Relaxed structures: MnCoGe

In MnCoGe, a fraction x of the Mn atoms was replaced by Cr. Every composition used one cell of 12 atoms with 4 of these sites, and the atoms and the lattice relaxed.

MnCoGe (Cmcm), spin-polarized, relaxed in r2SCAN (VASP):
{"group": "Cmcm", "cell": {"a": 4.067, "b": 7.045, "c": 5.332}, "sites": [["Co", "4c", 0, 0.3333, 0.25], ["Ge", "4c", 0, 0.3334, 0.75], ["Mn", "4a", 0, 0, 0]]}

MnCoGe (Cmcm), spin-polarized, relaxed in PBEsol (Quantum ESPRESSO):
{"group": "Cmcm", "cell": {"a": 4.023, "b": 6.967, "c": 5.024}, "sites": [["Co", "4c", 0, 0.3334, 0.25], ["Ge", "4c", 0, 0.3333, 0.75], ["Mn", "4a", 0, 0, 0]]}

Mn3CrCo4Ge4 (C2/m), spin-polarized, relaxed in PBEsol (Quantum ESPRESSO):
{"group": "C2/m", "cell": {"a": 12.24, "b": 4.023, "c": 6.972, "beta": 124.65}, "sites": [["Co", "4i", 0.1274, 0, 0.4618], ["Co", "4i", 0.1296, 0.5, 0.962], ["Cr", "2a", 0, 0, 0], ["Ge", "4i", 0.1215, 0.5, 0.2876], ["Ge", "4i", 0.1221, 0, 0.7893], ["Mn", "2d", 0, 0.5, 0.5], ["Mn", "4i", 0.2489, 0, 0.2504]]}

MnCrCo2Ge2 (C2/m), spin-polarized, relaxed in r2SCAN (VASP):
{"group": "C2/m", "cell": {"a": 7.023, "b": 4.053, "c": 5.336, "beta": 90.0}, "sites": [["Co", "4i", 0.1667, 0.5, 0.7391], ["Cr", "2a", 0, 0, 0], ["Ge", "4i", 0.1666, 0.5, 0.2394], ["Mn", "2c", 0, 0, 0.5]]}

MnCrCo2Ge2 (C2/m), spin-polarized, relaxed in PBEsol (Quantum ESPRESSO):
{"group": "C2/m", "cell": {"a": 6.968, "b": 4.025, "c": 5.044, "beta": 90.01}, "sites": [["Co", "4i", 0.1666, 0.5, 0.7355], ["Cr", "2a", 0, 0, 0], ["Ge", "4i", 0.1668, 0.5, 0.2375], ["Mn", "2c", 0, 0, 0.5]]}

MnCr3Co4Ge4 (C2/m), spin-polarized, relaxed in PBEsol (Quantum ESPRESSO):
{"group": "C2/m", "cell": {"a": 12.221, "b": 4.037, "c": 6.991, "beta": 124.81}, "sites": [["Co", "4i", 0.1207, 0.5, 0.2856], ["Co", "4i", 0.122, 0, 0.7906], ["Cr", "2d", 0, 0.5, 0.5], ["Cr", "4i", 0.2474, 0.5, 0.745], ["Ge", "4i", 0.1273, 0, 0.4612], ["Ge", "4i", 0.129, 0.5, 0.9619], ["Mn", "2a", 0, 0, 0]]}

CrCoGe (Cmcm), spin-polarized, relaxed in r2SCAN (VASP):
{"group": "Cmcm", "cell": {"a": 4.051, "b": 7.019, "c": 5.312}, "sites": [["Co", "4c", 0, 0.3333, 0.25], ["Cr", "4a", 0, 0, 0], ["Ge", "4c", 0, 0.3334, 0.75]]}

CrCoGe (Cmcm), spin-polarized, relaxed in PBEsol (Quantum ESPRESSO):
{"group": "Cmcm", "cell": {"a": 4.047, "b": 7.007, "c": 5.0}, "sites": [["Co", "4c", 0, 0.3333, 0.25], ["Cr", "4a", 0, 0, 0], ["Ge", "4c", 0, 0.3333, 0.75]]}
